Cd2SbNbAs4 (Pmm2)

Cd2SbNbAs4 was built from Zn2SbTaAs4 (Pmm2; itself made from ZnGeAs2 by substitution) by replacing Zn by Cd, then replacing Ta by Nb.

Method
VASP relaxed the cell in r2SCAN, with PBE PAW potentials (As, Nb_sv, Cd, Sb), a 500 eV cutoff, Gaussian smearing of 0.02 eV. A copy was also relaxed with PBEsol (Quantum ESPRESSO) and the machine-learned potential PET-OMAD-S+D3(BJ).

Computing times, on virtual CPUs of a shared Intel Xeon server
Method | k-points | One run
r2SCAN (VASP) | 6×3×5 | not given
r2SCAN (GPAW) | 6×3×5 | 2.6 min on 8 CPUs
PBEsol (Quantum ESPRESSO) | 6×3×5 | not given
revTPSS (VASP) | 6×3×5 | not given
r2SCAN0 (VASP) | 4×2×3 | not given
PET-OMAD-S+D3(BJ) | n/a | under 1 s on 1 CPU
One run is the wall time to compute the 8-atom cell from scratch, at fixed geometry with those k-points, plus any analysis of its bands, orbitals and charges, which differs between methods.

Structure
The crystal is orthorhombic (Pmm2). Its primitive cell in JSON:
{"lattice_angstrom": [[-4.2554, 0.0, 0.0], [0.0, 8.8268, 0.0], [0.0, 0.0, -6.0346]], "species": ["Cd", "Cd", "As", "As", "As", "As", "Sb", "Nb"], "fractional": [[0.5, 0.243, 0.004], [0.5, 0.757, 0.004], [0.0, 0.2155, 0.7408], [0.5, 0.0, 0.2698], [0.0, 0.7845, 0.7408], [0.5, 0.5, 0.2352], [0.0, 0.5, 0.517], [0.0, 0.0, 0.4885]]}

Nb has 4 As at 2.44 to 2.50 Å; Cd has 4 As at 2.66 to 2.68 Å; Sb has 4 As at 2.72 to 2.85 Å.

Properties
Method | Formation energy (eV/atom) | Volume per atom (Å³) | Highest TO phonon at Γ (cm⁻¹)
r2SCAN | −0.054 | 28.33 | 293
PBEsol | 0.106 | 27.63 | 291
PET-OMAD-S+D3(BJ) | 0.213 | 26.45 | 306

It has no band gap in r2SCAN.

Stability
At 0 K, r2SCAN finds no imaginary vibration at the zone centre, though PET-OMAD-S+D3(BJ) finds a vibration that is very soft or unstable.